Relaxed structures: TaNb2N3

Biaxial strain was applied to TaNb2N3 in the (001) plane. Positive strain is tensile. Indices refer to the conventional cell of the ordered crystal (Pmn21). On the hexagonal axes of the simpler crystal in which Nb and Ta aren't told apart, (001) is of the type {10-10}. The atoms and the rest of the lattice relaxed, so that the only stress is the imposed one.

TaNb2N3 (Pmn21), -1.6% biaxial strain in the (001) plane, relaxed in r2SCAN (VASP):
{"group": "Pmn2_1", "cell": {"a": 2.901, "b": 8.505, "c": 5.155}, "sites": [["N", "2a", 0, 0.1675, 0.3315], ["N", "2a", 0, 0.4993, 0.3338], ["N", "2a", 0, 0.8332, 0.3362], ["Nb", "2a", 0, 0.0006, 0.6662], ["Nb", "2a", 0, 0.3329, 0.6671], ["Ta", "2a", 0, 0.6665, 0.6653]]}

TaNb2N3 (Pmn21), -1.6% biaxial strain in the (001) plane, relaxed in PBE (VASP):
{"group": "Pmn2_1", "cell": {"a": 2.91, "b": 8.526, "c": 5.171}, "sites": [["N", "2a", 0, 0.1672, 0.3317], ["N", "2a", 0, 0.4995, 0.3339], ["N", "2a", 0, 0.8333, 0.336], ["Nb", "2a", 0, 0.0006, 0.6661], ["Nb", "2a", 0, 0.3329, 0.667], ["Ta", "2a", 0, 0.6666, 0.6652]]}

TaNb2N3 (Pmn21), -0.8% biaxial strain in the (001) plane, relaxed in r2SCAN (VASP):
{"group": "Pmn2_1", "cell": {"a": 2.925, "b": 8.574, "c": 5.131}, "sites": [["N", "2a", 0, 0.1675, 0.3312], ["N", "2a", 0, 0.4993, 0.3335], ["N", "2a", 0, 0.8332, 0.3359], ["Nb", "2a", 0, 0.0005, 0.6665], ["Nb", "2a", 0, 0.3329, 0.6673], ["Ta", "2a", 0, 0.6665, 0.6656]]}

TaNb2N3 (Pmn21), -0.8% biaxial strain in the (001) plane, relaxed in PBE (VASP):
{"group": "Pmn2_1", "cell": {"a": 2.934, "b": 8.595, "c": 5.146}, "sites": [["N", "2a", 0, 0.1673, 0.3314], ["N", "2a", 0, 0.4995, 0.3336], ["N", "2a", 0, 0.8333, 0.3357], ["Nb", "2a", 0, 0.0006, 0.6664], ["Nb", "2a", 0, 0.3329, 0.6673], ["Ta", "2a", 0, 0.6666, 0.6655]]}

TaNb2N3 (Pmn21), +0.8% biaxial strain in the (001) plane, relaxed in r2SCAN (VASP):
{"group": "Pmn2_1", "cell": {"a": 2.972, "b": 8.712, "c": 5.085}, "sites": [["N", "2a", 0, 0.1677, 0.331], ["N", "2a", 0, 0.4993, 0.3332], ["N", "2a", 0, 0.8331, 0.3355], ["Nb", "2a", 0, 0.0005, 0.6669], ["Nb", "2a", 0, 0.333, 0.6675], ["Ta", "2a", 0, 0.6665, 0.6659]]}

TaNb2N3 (Pmn21), +0.8% biaxial strain in the (001) plane, relaxed in PBE (VASP):
{"group": "Pmn2_1", "cell": {"a": 2.981, "b": 8.734, "c": 5.098}, "sites": [["N", "2a", 0, 0.1674, 0.3311], ["N", "2a", 0, 0.4994, 0.3331], ["N", "2a", 0, 0.8332, 0.3353], ["Nb", "2a", 0, 0.0005, 0.6669], ["Nb", "2a", 0, 0.3329, 0.6676], ["Ta", "2a", 0, 0.6665, 0.6659]]}

TaNb2N3 (Pmn21), +1.6% biaxial strain in the (001) plane, relaxed in r2SCAN (VASP):
{"group": "Pmn2_1", "cell": {"a": 2.996, "b": 8.782, "c": 5.064}, "sites": [["N", "2a", 0, 0.1677, 0.331], ["N", "2a", 0, 0.4993, 0.3332], ["N", "2a", 0, 0.833, 0.3355], ["Nb", "2a", 0, 0.0005, 0.6669], ["Nb", "2a", 0, 0.333, 0.6675], ["Ta", "2a", 0, 0.6665, 0.6659]]}

TaNb2N3 (Pmn21), +1.6% biaxial strain in the (001) plane, relaxed in PBE (VASP):
{"group": "Pmn2_1", "cell": {"a": 3.005, "b": 8.803, "c": 5.076}, "sites": [["N", "2a", 0, 0.1675, 0.331], ["N", "2a", 0, 0.4994, 0.333], ["N", "2a", 0, 0.8331, 0.3352], ["Nb", "2a", 0, 0.0005, 0.667], ["Nb", "2a", 0, 0.3329, 0.6677], ["Ta", "2a", 0, 0.6665, 0.666]]}

TaNb2N3 (Pmn21), +1.6% biaxial strain in the (001) plane, other dimensions held, relaxed in r2SCAN (VASP):
{"group": "Pmn2_1", "cell": {"a": 2.996, "b": 8.782, "c": 5.108}, "sites": [["N", "2a", 0, 0.1678, 0.331], ["N", "2a", 0, 0.4992, 0.3332], ["N", "2a", 0, 0.833, 0.3357], ["Nb", "2a", 0, 0.0005, 0.6668], ["Nb", "2a", 0, 0.333, 0.6675], ["Ta", "2a", 0, 0.6665, 0.6658]]}

TaNb2N3 (Pmn21), +1.6% biaxial strain in the (001) plane, other dimensions held, relaxed in PBE (VASP):
{"group": "Pmn2_1", "cell": {"a": 3.005, "b": 8.803, "c": 5.122}, "sites": [["N", "2a", 0, 0.1675, 0.3311], ["N", "2a", 0, 0.4994, 0.3332], ["N", "2a", 0, 0.8331, 0.3354], ["Nb", "2a", 0, 0.0005, 0.6669], ["Nb", "2a", 0, 0.3329, 0.6676], ["Ta", "2a", 0, 0.6666, 0.6658]]}
